Relaxed structures: HfRh2Ga

One point defect at a time was put into HfRh2Ga: Ga vacancy; Rh vacancy; Hf vacancy. The perfect cell has 32 atoms. Its lattice was held, and the atoms relaxed.

HfRh2Ga (I4/mmm), relaxed in r2SCAN+SOC:
{"group": "I4/mmm", "cell": {"a": 4.209, "c": 6.896}, "sites": [["Ga", "2b", 0, 0, 0.5], ["Hf", "2a", 0, 0, 0], ["Rh", "4d", 0, 0.5, 0.25]]}

A neutral Ga vacancy in HfRh2Ga (I4/mmm), 32-atom cell, relaxed in r2SCAN:
{"group": "I4/mmm", "cell": {"a": 8.419, "c": 13.798}, "sites": [["Ga", "2b", 0, 0, 0.5], ["Ga", "4c", 0, 0.5, 0], ["Ga", "8f", 0.25, 0.25, 0.25], ["Hf", "4d", 0, 0.5, 0.25], ["Hf", "4e", 0, 0, 0.2557], ["Hf", "8h", 0.237, 0.237, 0], ["Rh", "16n", 0, 0.25, 0.1308], ["Rh", "16n", 0, 0.2517, 0.3804]]}

A neutral Ga vacancy in HfRh2Ga (I4/mmm), 32-atom cell, relaxed in PBEsol:
{"group": "I4/mmm", "cell": {"a": 8.361, "c": 13.794}, "sites": [["Ga", "2b", 0, 0, 0.5], ["Ga", "4c", 0, 0.5, 0], ["Ga", "8f", 0.25, 0.25, 0.25], ["Hf", "4d", 0, 0.5, 0.25], ["Hf", "4e", 0, 0, 0.2558], ["Hf", "8h", 0.2369, 0.2369, 0], ["Rh", "16n", 0, 0.2497, 0.1306], ["Rh", "16n", 0, 0.2518, 0.3803]]}

A neutral Rh vacancy in HfRh2Ga (I4/mmm), 32-atom cell, relaxed in r2SCAN:
{"group": "I-4m2", "cell": {"a": 8.419, "c": 13.798}, "sites": [["Ga", "8i", 0, 0.25, 0.3775], ["Ga", "8i", 0, 0.2517, 0.8738], ["Hf", "8i", 0, 0.2437, 0.6198], ["Hf", "8i", 0, 0.2495, 0.1258], ["Rh", "2a", 0, 0, 0], ["Rh", "2c", 0, 0.5, 0.25], ["Rh", "2d", 0, 0.5, 0.75], ["Rh", "4e", 0, 0, 0.2522], ["Rh", "4f", 0, 0.5, 0.0002], ["Rh", "8g", 0.248, 0.248, 0], ["Rh", "8h", 0.249, 0.251, 0.75]]}

A neutral Rh vacancy in HfRh2Ga (I4/mmm), 32-atom cell, relaxed in PBEsol:
{"group": "I-4m2", "cell": {"a": 8.361, "c": 13.794}, "sites": [["Ga", "8i", 0, 0.2481, 0.1236], ["Ga", "8i", 0, 0.2498, 0.6273], ["Hf", "8i", 0, 0.2507, 0.376], ["Hf", "8i", 0, 0.2564, 0.8697], ["Rh", "2a", 0, 0, 0], ["Rh", "2b", 0, 0, 0.5], ["Rh", "2c", 0, 0.5, 0.25], ["Rh", "4e", 0, 0, 0.2503], ["Rh", "4f", 0, 0.5, 0.5023], ["Rh", "8g", 0.2487, 0.2487, 0], ["Rh", "8h", 0.2477, 0.2523, 0.25]]}

A neutral Hf vacancy in HfRh2Ga (I4/mmm), 32-atom cell, relaxed in r2SCAN:
{"group": "I4/mmm", "cell": {"a": 8.419, "c": 13.798}, "sites": [["Ga", "4d", 0, 0.5, 0.25], ["Ga", "4e", 0, 0, 0.2474], ["Ga", "8h", 0.2398, 0.2398, 0], ["Hf", "2b", 0, 0, 0.5], ["Hf", "4c", 0, 0.5, 0], ["Hf", "8f", 0.25, 0.25, 0.25], ["Rh", "16n", 0, 0.2475, 0.1248], ["Rh", "16n", 0, 0.2486, 0.3761]]}

A neutral Hf vacancy in HfRh2Ga (I4/mmm), 32-atom cell, relaxed in PBEsol:
{"group": "I4/mmm", "cell": {"a": 8.361, "c": 13.794}, "sites": [["Ga", "4d", 0, 0.5, 0.25], ["Ga", "4e", 0, 0, 0.2478], ["Ga", "8h", 0.2399, 0.2399, 0], ["Hf", "2b", 0, 0, 0.5], ["Hf", "4c", 0, 0.5, 0], ["Hf", "8f", 0.25, 0.25, 0.25], ["Rh", "16n", 0, 0.2468, 0.1245], ["Rh", "16n", 0, 0.2487, 0.3762]]}

A neutral Hf vacancy in HfRh2Ga (I4/mmm), 32-atom cell, relaxed in r2SCAN+SOC:
{"group": "I4/mmm", "cell": {"a": 8.417, "c": 13.792}, "sites": [["Ga", "4d", 0, 0.5, 0.25], ["Ga", "4e", 0, 0, 0.2473], ["Ga", "8h", 0.2399, 0.2399, 0], ["Hf", "2b", 0, 0, 0.5], ["Hf", "4c", 0, 0.5, 0], ["Hf", "8f", 0.25, 0.25, 0.25], ["Rh", "16n", 0, 0.2476, 0.1248], ["Rh", "16n", 0, 0.2486, 0.3761]]}
